Relaxed structures from a DFT study of W on Ti's site in PbTiO3 (P4mm)

They can include metastable forms and reference structures, such as a clean host or a free molecule. Learned potentials proposed many of the starting structures, and made any amorphous part.

A periodic cell (O36Pb12Ti11W, charge +2), relaxed in r2SCAN:
60
Lattice="7.6846 -3.8423 4.4826 3.8423 7.6846 -4.4826 -3.8423 7.6846 4.4826" pbc="T T T"
O 3.849 5.773 -2.8
Ti 5.767 5.735 -2.382
O 1.941 5.796 -0.556
O 5.757 5.758 -0.622
O 1.908 9.61 -0.6
O 1.923 1.923 -0.422
Pb 3.937 3.935 -0.006
Pb 7.688 3.842 0.088
Pb -0.035 7.724 0.123
Pb 3.807 7.679 0.104
Pb 7.697 7.666 0.11
Pb -0.027 11.479 0.127
Pb 3.817 11.529 0.112
O 3.803 1.919 1.635
O 1.92 3.807 1.643
O 1.921 0.042 1.652
O 5.75 0 1.676
O 0.041 1.92 1.658
O 7.695 1.922 1.714
O 5.743 3.844 1.659
O 9.625 3.851 1.676
O -0.004 5.748 1.683
O 3.832 5.75 1.655
O 7.677 5.761 1.69
O 1.918 7.689 1.708
O 5.754 7.689 1.682
O 3.847 9.603 1.693
O 1.919 11.52 1.709
O -0.012 9.597 1.768
W 1.925 1.926 1.962
Ti 5.802 1.931 2.098
Ti 1.918 5.794 2.106
Ti 5.748 5.77 2.136
Ti 9.565 5.761 2.129
Ti 9.62 1.93 2.167
Ti 1.934 9.602 2.178
Ti 5.76 9.594 2.177
Ti -1.916 9.611 2.28
O 1.935 1.93 3.72
O 5.747 -1.917 3.915
O 5.778 1.92 3.861
O -1.918 5.728 3.928
O 1.922 5.772 3.867
O 5.752 5.755 3.894
O 1.944 9.602 3.935
O 5.786 9.605 3.939
Pb 7.581 0.108 4.488
Pb 0.111 7.588 4.486
Pb 7.595 11.436 4.499
Pb 3.887 3.882 4.633
Pb 3.882 7.652 4.615
O 5.772 -0.006 6.144
O -0.002 5.767 6.139
O 3.836 1.912 6.181
O 1.921 3.834 6.187
O 5.754 3.854 6.24
O 3.856 5.76 6.231
O 5.766 7.674 6.255
Ti 1.919 5.754 6.639
Ti 5.752 1.914 6.654

A periodic cell (O36Pb12Ti11W), relaxed in r2SCAN:
60
Lattice="7.6846 -3.8423 4.4826 3.8423 7.6846 -4.4826 -3.8423 7.6846 4.4826" pbc="T T T"
O 3.824 5.747 -2.78
Ti 5.759 5.769 -2.376
O 5.76 5.77 -0.601
O 1.912 9.618 -0.587
O 1.919 5.798 -0.53
O 1.916 1.919 -0.383
Pb 3.941 3.949 0.021
Pb 11.432 3.748 0.064
Pb 7.688 3.845 0.115
Pb -0.034 7.727 0.141
Pb 3.804 7.689 0.119
Pb 7.696 7.671 0.123
Pb 3.812 11.52 0.128
Pb -0.022 11.474 0.155
O 3.84 1.918 1.636
O 1.924 3.847 1.644
O 1.92 0.008 1.658
O 5.766 -0.027 1.682
O 0.003 1.922 1.662
O 7.688 1.908 1.705
O 9.598 3.837 1.69
O 5.764 3.862 1.656
O -0.022 5.777 1.692
O 3.852 5.78 1.652
O 7.688 5.776 1.678
O 1.919 7.697 1.701
O 5.768 7.707 1.675
O 3.852 9.604 1.701
O 1.919 11.514 1.714
O -0.018 9.597 1.783
W 1.922 1.931 1.971
Ti 5.77 1.928 2.088
Ti 1.92 5.763 2.103
Ti 5.766 5.773 2.13
Ti 9.601 5.768 2.124
Ti 9.598 1.929 2.177
Ti 1.931 9.6 2.183
Ti 5.767 9.597 2.186
Ti -1.922 9.608 2.303
O 1.944 1.935 3.734
O 5.751 -1.921 3.938
O 5.768 1.924 3.868
O 1.93 5.765 3.879
O 5.761 5.758 3.9
O -1.926 5.727 3.957
O 1.943 9.59 3.951
O 5.79 9.596 3.957
Pb 7.572 0.123 4.518
Pb 0.123 7.576 4.513
Pb 3.89 3.882 4.642
Pb 3.882 7.648 4.635
O 5.754 0.021 6.152
O 3.836 1.928 6.185
O 1.926 3.825 6.188
O 0.009 5.743 6.15
O 3.858 5.746 6.241
O 5.748 3.862 6.252
O 5.752 7.658 6.272
Ti 1.917 5.75 6.649
Ti 5.753 1.917 6.667

A periodic cell (O36Pb12Ti11W, charge +1, atomic moments summing to 0.9 μB), relaxed in r2SCAN:
60
Lattice="7.6846 -3.8423 4.4826 3.8423 7.6846 -4.4826 -3.8423 7.6846 4.4826" pbc="T T T"
O 3.834 5.756 -2.79
Ti 5.763 5.755 -2.375
O 5.755 5.761 -0.609
O 1.91 9.61 -0.593
O 1.931 5.796 -0.542
O 1.921 1.92 -0.405
Pb 3.936 3.938 0.013
Pb 7.688 3.846 0.1
Pb -0.037 7.727 0.13
Pb 3.812 7.687 0.113
Pb 7.694 7.67 0.115
Pb -0.024 11.472 0.14
Pb 3.818 11.52 0.119
O 3.827 1.917 1.634
O 1.921 3.831 1.643
O 1.921 0.019 1.656
O 5.761 -0.017 1.678
O 0.019 1.92 1.66
O 7.691 1.912 1.706
O 9.608 3.84 1.684
O 5.759 3.853 1.658
O -0.014 5.767 1.688
O 3.845 5.769 1.655
O 7.686 5.771 1.682
O 1.92 7.692 1.704
O 5.764 7.699 1.68
O 3.849 9.604 1.7
O 1.919 11.518 1.712
O -0.015 9.595 1.775
W 1.925 1.928 1.98
Ti 5.782 1.928 2.096
Ti 1.92 5.774 2.107
Ti 5.76 5.77 2.131
Ti 9.588 5.764 2.127
Ti 9.608 1.927 2.173
Ti 1.931 9.601 2.178
Ti 5.764 9.595 2.176
Ti -1.919 9.608 2.291
O 1.94 1.933 3.738
O 5.752 -1.921 3.924
O 5.776 1.919 3.866
O -1.922 5.729 3.941
O 1.925 5.769 3.875
O 5.759 5.758 3.895
O 1.944 9.595 3.941
O 5.79 9.601 3.944
Pb 7.582 0.112 4.505
Pb 0.113 7.584 4.503
Pb 7.592 11.433 4.522
Pb 3.886 3.878 4.632
Pb 3.883 7.646 4.625
O 5.76 0.01 6.147
O 0.004 5.75 6.144
O 3.837 1.92 6.181
O 1.925 3.828 6.184
O 5.75 3.858 6.243
O 3.858 5.749 6.233
O 5.76 7.663 6.261
Ti 1.919 5.75 6.642
Ti 5.754 1.916 6.659

A periodic cell (O69Pb23Ti22W, charge +2), relaxed in r2SCAN:
115
Lattice="-11.5269 3.8423 0 0 -11.5269 4.4826 -3.8423 7.6846 8.9651" pbc="T T T"
O -1.907 0.012 1.639
O -11.522 1.944 1.637
O -7.694 1.943 1.641
O -9.604 3.883 1.622
O -3.839 -1.906 1.672
O -9.608 -0.006 1.676
O -5.775 0.011 1.674
O -3.854 1.934 1.675
Ti -9.605 -1.93 2.143
Ti -5.759 -1.913 2.113
Ti -1.919 -1.914 2.113
Ti -9.609 1.882 2.087
Ti -5.78 1.927 2.123
Ti -1.964 1.925 2.094
O -9.606 5.761 3.71
O -9.608 1.918 3.84
O -1.927 1.919 3.845
O -5.75 -5.765 3.898
O -1.904 -5.773 3.873
O -9.606 -1.918 3.902
O -5.775 -1.931 3.879
O -1.909 -1.911 3.873
O -5.786 1.933 3.88
O -9.604 -5.762 4.016
Pb -7.587 -7.777 4.465
Pb -11.619 -3.738 4.47
Pb -7.579 -3.736 4.475
Pb -3.84 -7.677 4.551
Pb -3.812 -3.824 4.563
Pb -11.523 0.032 4.562
Pb -7.677 0.027 4.574
Pb -3.846 0.008 4.576
Pb -11.56 3.816 4.588
Pb -7.655 3.808 4.596
Pb -3.84 3.841 4.579
O -5.78 -7.675 6.124
O -1.901 -7.685 6.129
O -11.487 -5.76 6.109
O -7.72 -5.76 6.111
O -9.604 -3.878 6.114
O -5.772 -3.846 6.13
O -11.514 -1.934 6.132
O -7.687 -1.937 6.14
O -11.524 1.93 6.149
O -13.446 3.84 6.145
O -11.521 5.761 6.148
O -7.697 5.766 6.145
O -3.826 -5.766 6.159
O -1.908 -3.845 6.153
O -3.842 -1.927 6.154
O -9.604 0.015 6.167
O -5.769 -0.001 6.164
O -7.685 1.929 6.166
O -3.84 1.919 6.162
O -5.765 3.84 6.154
O -9.605 3.854 6.152
O -13.445 7.681 6.158
W -9.604 -5.761 6.428
Ti -5.713 -5.756 6.581
Ti -1.901 -5.756 6.611
Ti -9.601 -1.873 6.588
Ti -5.756 -1.917 6.613
Ti -1.923 -1.922 6.614
Ti -9.608 1.943 6.629
Ti -5.754 1.914 6.628
Ti -13.444 5.755 6.618
Ti -9.612 5.763 6.641
Ti -5.776 5.762 6.591
O -5.755 -5.761 8.334
O -9.607 -1.914 8.341
O -13.429 -1.921 8.369
O -5.758 -1.932 8.371
O -13.446 1.922 8.368
O -9.619 1.936 8.384
O -5.754 1.92 8.386
O -13.443 5.747 8.375
O -9.611 5.768 8.399
O -5.757 5.783 8.355
O -13.451 9.599 8.377
Pb -3.941 7.59 8.947
Pb -3.847 3.811 9.042
Pb -11.531 7.653 9.046
Pb -7.711 7.683 9.047
Pb -11.567 -3.813 9.076
Pb -7.647 -3.807 9.068
Pb -3.818 -3.826 9.074
Pb -11.538 0.025 9.078
Pb -7.685 0.011 9.059
Pb -3.826 -0.019 9.076
Pb -11.543 3.823 9.085
Pb -7.691 3.842 9.063
O -3.844 -5.757 10.644
O -9.608 -3.852 10.625
O -5.762 -3.839 10.634
O -11.532 -1.92 10.636
O -7.684 -1.925 10.63
O -9.608 0 10.647
O -5.76 -0.001 10.646
O -7.683 1.925 10.64
O -3.837 1.915 10.645
O -5.755 3.852 10.635
O -3.827 -1.924 10.695
O -13.446 0.014 10.694
O -11.54 1.922 10.7
O -13.449 3.825 10.7
O -9.606 3.844 10.655
O -11.531 5.76 10.652
Ti -13.455 -1.921 11.1
Ti -9.603 -1.931 11.069
Ti -5.761 -1.915 11.098
Ti -9.601 1.923 11.102
Ti -5.764 1.931 11.072
Ti -13.447 1.92 11.199
O -9.622 -1.913 12.834
O -5.774 -1.918 12.858

A periodic cell (O36Pb12Ti11W, charge +2), relaxed in HSE06:
60
Lattice="7.6846 -3.8423 4.4826 3.8423 7.6846 -4.4826 -3.8423 7.6846 4.4826" pbc="T T T"
O 3.849 5.774 -2.804
Ti 5.765 5.735 -2.374
O 5.757 5.755 -0.654
O 1.94 5.794 -0.592
O 1.907 9.609 -0.636
O 1.923 1.923 -0.467
Pb 11.43 3.747 0.043
Pb 3.939 3.937 0.021
Pb 7.688 3.84 0.123
Pb 3.809 7.684 0.143
Pb -0.034 7.723 0.158
Pb 7.69 7.67 0.152
Pb -0.025 11.484 0.161
Pb 3.823 11.528 0.155
O 1.92 0.049 1.64
O 0.048 1.921 1.648
O 3.795 1.919 1.63
O 1.92 3.798 1.633
O 3.83 5.751 1.645
O 5.752 0.002 1.669
O 7.694 1.923 1.712
O 5.742 3.84 1.651
O 9.624 3.852 1.67
O -0.003 5.747 1.675
O 7.676 5.76 1.69
O 1.918 7.687 1.703
O 5.752 7.687 1.69
O 3.847 9.604 1.7
O 1.92 11.521 1.707
O -0.011 9.598 1.76
W 1.923 1.925 1.967
Ti 5.805 1.931 2.105
Ti 1.918 5.793 2.111
Ti 5.746 5.768 2.144
Ti 9.563 5.76 2.132
Ti 9.618 1.93 2.169
Ti 1.935 9.602 2.181
Ti 5.762 9.595 2.181
Ti -1.913 9.611 2.275
O 1.938 1.931 3.717
O 5.779 1.918 3.828
O 1.922 5.773 3.831
O 5.746 -1.912 3.881
O -1.914 5.732 3.896
O 5.749 5.752 3.863
O 1.942 9.601 3.901
O 5.782 9.604 3.907
Pb 7.577 0.11 4.515
Pb 0.116 7.589 4.515
Pb 3.884 7.658 4.649
Pb 3.883 3.878 4.675
O 5.771 -0.008 6.138
O -0.004 5.771 6.136
O 3.84 1.912 6.191
O 1.922 3.837 6.195
O 5.757 3.851 6.238
O 3.858 5.762 6.229
O 5.769 7.672 6.25
Ti 1.921 5.756 6.644
Ti 5.755 1.913 6.659

A periodic cell (O36Pb12Ti11W, charge +1, net moment 1 μB), relaxed in HSE06:
60
Lattice="7.6846 -3.8423 4.4826 3.8423 7.6846 -4.4826 -3.8423 7.6846 4.4826" pbc="T T T"
O 3.827 5.748 -2.799
Ti 5.761 5.763 -2.377
O 5.764 5.773 -0.655
O 1.923 5.798 -0.596
O 1.918 9.611 -0.64
O 1.919 1.92 -0.463
Pb 3.922 3.927 0.049
Pb 7.686 3.843 0.126
Pb 11.447 3.763 0.081
Pb 3.805 7.676 0.148
Pb -0.027 7.715 0.159
Pb 7.7 7.67 0.155
Pb -0.017 11.488 0.169
Pb 3.817 11.533 0.162
O 1.919 -0.006 1.628
O -0.007 1.921 1.635
O 3.852 1.92 1.611
O 1.923 3.854 1.616
O 5.767 3.858 1.647
O 3.851 5.774 1.644
O 5.767 -0.022 1.669
O 7.686 1.909 1.691
O 9.598 3.836 1.674
O -0.018 5.772 1.68
O 7.686 5.772 1.671
O 1.919 7.692 1.685
O 5.767 7.7 1.677
O 3.851 9.603 1.693
O 1.919 11.514 1.695
O -0.013 9.597 1.759
W 1.925 1.926 2.013
Ti 5.772 1.929 2.098
Ti 1.921 5.763 2.105
Ti 5.765 5.772 2.133
Ti 9.597 5.763 2.123
Ti 9.599 1.927 2.163
Ti 1.934 9.599 2.174
Ti 5.766 9.596 2.18
Ti -1.918 9.609 2.276
O 1.942 1.936 3.753
O 5.76 1.929 3.822
O 1.934 5.753 3.827
O 5.747 -1.913 3.885
O -1.919 5.729 3.901
O 5.759 5.753 3.853
O 1.948 9.592 3.894
O 5.776 9.59 3.904
Pb 7.594 0.099 4.546
Pb 0.101 7.6 4.545
Pb 3.875 7.656 4.648
Pb 3.888 3.882 4.676
O 5.757 0.016 6.145
O 0.009 5.749 6.143
O 3.84 1.927 6.185
O 1.926 3.831 6.188
O 5.755 3.858 6.236
O 3.859 5.75 6.23
O 5.754 7.658 6.246
Ti 1.922 5.753 6.646
Ti 5.754 1.917 6.662

A periodic cell (O36Pb12Ti11W), relaxed in HSE06:
60
Lattice="7.6846 -3.8423 4.4826 3.8423 7.6846 -4.4826 -3.8423 7.6846 4.4826" pbc="T T T"
Pb 3.753 7.599 -4.375
O 3.813 5.737 -2.786
Ti 5.757 5.777 -2.371
O 1.916 5.798 -0.575
O 5.76 5.776 -0.634
O 1.919 9.616 -0.62
O 1.916 1.917 -0.435
Pb 7.683 3.847 0.145
Pb 3.934 3.943 0.065
Pb -0.028 7.722 0.167
Pb 3.808 7.691 0.151
Pb 7.692 7.678 0.159
Pb -0.016 11.48 0.183
Pb 3.818 11.522 0.165
O 3.856 1.921 1.631
O 1.926 3.863 1.636
O 3.862 5.79 1.65
O 1.917 -0.011 1.651
O 5.772 -0.037 1.677
O -0.014 1.922 1.655
O 7.681 1.903 1.698
O 9.587 3.828 1.686
O 5.775 3.869 1.654
O -0.028 5.786 1.688
O 7.691 5.781 1.674
O 1.92 7.698 1.691
O 5.772 7.711 1.683
O 3.854 9.605 1.707
O 1.917 11.509 1.704
O -0.018 9.597 1.775
W 1.922 1.929 2.005
Ti 5.756 1.927 2.101
Ti 1.922 5.751 2.108
Ti 5.771 5.775 2.134
Ti 9.612 5.767 2.128
Ti 9.591 1.925 2.171
Ti 1.933 9.599 2.18
Ti 5.77 9.599 2.185
Ti -1.922 9.605 2.295
O 1.943 1.938 3.759
O 5.759 1.928 3.842
O 1.932 5.754 3.845
O 5.747 -1.914 3.9
O -1.921 5.729 3.918
O 5.763 5.755 3.864
O 1.944 9.589 3.907
O 5.782 9.59 3.916
Pb 7.58 0.115 4.561
Pb 0.114 7.583 4.559
Pb 3.883 3.877 4.675
Pb 3.875 7.65 4.661
O 5.748 0.031 6.152
O 3.839 1.935 6.193
O 1.929 3.827 6.194
O 5.75 3.863 6.246
O 0.015 5.736 6.153
O 3.86 5.743 6.239
O 5.747 7.647 6.261
Ti 5.755 1.919 6.668
Ti 1.919 5.75 6.652

A periodic cell (O36Pb12Ti11W, charge +2), relaxed in DD-RSH-CAM:
60
Lattice="7.6846 -3.8423 4.4826 3.8423 7.6846 -4.4826 -3.8423 7.6846 4.4826" pbc="T T T"
O 3.847 5.773 -2.805
Ti 5.763 5.735 -2.375
O 5.753 5.752 -0.668
O 1.908 9.608 -0.652
O 1.941 5.794 -0.605
O 1.924 1.923 -0.479
Pb 3.941 3.939 0.034
Pb 11.428 3.744 0.058
Pb 7.688 3.839 0.138
Pb -0.035 7.725 0.173
Pb 3.808 7.684 0.162
Pb 7.689 7.67 0.171
Pb -0.025 11.483 0.177
Pb 3.821 11.528 0.173
O 1.92 0.052 1.636
O 0.052 1.921 1.643
O 3.792 1.919 1.626
O 1.92 3.795 1.629
O 3.83 5.753 1.645
O 5.754 0 1.667
O 7.693 1.922 1.711
O 5.744 3.84 1.65
O 9.623 3.851 1.67
O -0.004 5.749 1.674
O 7.678 5.762 1.689
O 1.919 7.687 1.703
O 5.753 7.689 1.695
O 3.848 9.604 1.706
O 1.921 11.521 1.707
O -0.012 9.599 1.761
W 1.923 1.925 1.959
Ti 5.804 1.929 2.102
Ti 1.917 5.792 2.108
Ti 5.748 5.767 2.142
Ti 9.565 5.759 2.129
Ti 9.616 1.929 2.168
Ti 1.934 9.602 2.182
Ti 5.762 9.596 2.185
Ti -1.913 9.611 2.276
O 1.937 1.931 3.691
O 5.782 1.914 3.811
O 5.748 5.75 3.848
O 1.917 5.775 3.816
O 5.745 -1.911 3.869
O -1.912 5.731 3.884
O 1.94 9.601 3.889
O 5.785 9.607 3.898
Pb 7.575 0.114 4.528
Pb 0.119 7.587 4.529
Pb 3.885 3.88 4.693
Pb 3.886 7.657 4.664
O 5.769 -0.007 6.139
O -0.004 5.769 6.138
O 3.84 1.913 6.195
O 1.923 3.837 6.198
O 5.757 3.852 6.239
O 3.858 5.761 6.23
O 5.769 7.671 6.25
Ti 1.921 5.756 6.645
Ti 5.755 1.913 6.66

A periodic cell (O36Pb12Ti11W, charge +1, net moment 1 μB), relaxed in DD-RSH-CAM:
60
Lattice="7.6846 -3.8423 4.4826 3.8423 7.6846 -4.4826 -3.8423 7.6846 4.4826" pbc="T T T"
Pb 3.766 7.609 -4.384
O 3.827 5.749 -2.799
Ti 5.76 5.76 -2.377
O 5.763 5.771 -0.669
O 1.919 9.61 -0.656
O 1.923 5.8 -0.61
O 1.92 1.92 -0.481
Pb 7.686 3.842 0.14
Pb 3.919 3.923 0.067
Pb -0.028 7.715 0.173
Pb 3.801 7.673 0.167
Pb 7.704 7.667 0.174
Pb -0.017 11.489 0.183
Pb 3.813 11.537 0.182
O 1.918 -0.015 1.621
O -0.016 1.921 1.627
O 3.861 1.92 1.604
O 1.922 3.863 1.608
O 5.768 3.857 1.648
O 3.85 5.773 1.646
O 5.767 -0.023 1.67
O 7.688 1.909 1.688
O 9.598 3.836 1.675
O -0.019 5.772 1.68
O 7.685 5.771 1.669
O 1.919 7.693 1.682
O 5.768 7.701 1.679
O 3.852 9.603 1.695
O 1.918 11.513 1.693
O -0.013 9.598 1.758
W 1.925 1.926 2.01
Ti 5.775 1.927 2.097
Ti 1.92 5.766 2.104
Ti 5.765 5.772 2.131
Ti 9.594 5.763 2.121
Ti 9.599 1.927 2.162
Ti 1.934 9.599 2.174
Ti 5.767 9.597 2.183
Ti -1.918 9.609 2.273
O 1.941 1.935 3.736
O 5.761 1.927 3.807
O 1.932 5.754 3.812
O 5.759 5.752 3.837
O 5.742 -1.912 3.872
O -1.918 5.725 3.888
O 1.95 9.592 3.88
O 5.777 9.591 3.893
Pb 7.596 0.095 4.564
Pb 0.098 7.604 4.563
Pb 3.891 3.886 4.697
Pb 3.874 7.656 4.662
O 5.758 0.016 6.148
O 0.009 5.75 6.146
O 3.84 1.927 6.187
O 1.927 3.832 6.189
O 5.756 3.858 6.237
O 3.858 5.751 6.231
O 5.755 7.659 6.245
Ti 1.922 5.752 6.647
Ti 5.753 1.917 6.663

A periodic cell (O36Pb12Ti11W), relaxed in DD-RSH-CAM:
60
Lattice="7.6846 -3.8423 4.4826 3.8423 7.6846 -4.4826 -3.8423 7.6846 4.4826" pbc="T T T"
Pb 3.768 7.614 -4.347
O 3.807 5.73 -2.787
Ti 5.757 5.781 -2.367
O 1.91 5.803 -0.596
O 5.759 5.78 -0.65
O 1.926 9.615 -0.64
O 1.916 1.919 -0.462
Pb -0.089 3.94 0.11
Pb 3.914 3.925 0.103
Pb 7.687 3.85 0.154
Pb -0.027 7.721 0.181
Pb 3.805 7.682 0.167
Pb 7.701 7.677 0.163
Pb -0.017 11.48 0.198
Pb 3.812 11.527 0.184
O 1.91 -0.046 1.641
O -0.045 1.921 1.647
O 3.894 1.924 1.624
O 1.923 3.896 1.63
O 5.777 -0.043 1.676
O 7.683 1.898 1.685
O 9.581 3.822 1.685
O 5.786 3.872 1.653
O -0.032 5.791 1.69
O 3.867 5.795 1.653
O 7.69 5.785 1.663
O 1.919 7.702 1.68
O 5.781 7.713 1.677
O 3.853 9.604 1.703
O 1.913 11.507 1.694
O -0.018 9.597 1.774
W 1.927 1.926 2.046
Ti 5.753 1.927 2.106
Ti 1.923 5.748 2.111
Ti 5.775 5.776 2.129
Ti 9.615 5.766 2.125
Ti 9.587 1.926 2.169
Ti 1.934 9.599 2.174
Ti 5.77 9.6 2.183
Ti -1.924 9.607 2.284
O 1.94 1.942 3.771
O 5.755 1.931 3.826
O 1.931 5.748 3.83
O 5.767 5.755 3.839
O 5.744 -1.913 3.889
O -1.92 5.722 3.902
O 1.95 9.587 3.885
O 5.779 9.586 3.896
Pb 0.09 7.601 4.6
Pb 3.89 3.883 4.691
Pb 3.875 7.646 4.675
O 5.747 0.037 6.158
O 3.84 1.939 6.189
O 1.932 3.829 6.191
O 5.751 3.865 6.248
O 0.018 5.73 6.157
O 3.857 5.74 6.241
O 5.743 7.649 6.259
Ti 5.752 1.921 6.669
Ti 1.918 5.749 6.659
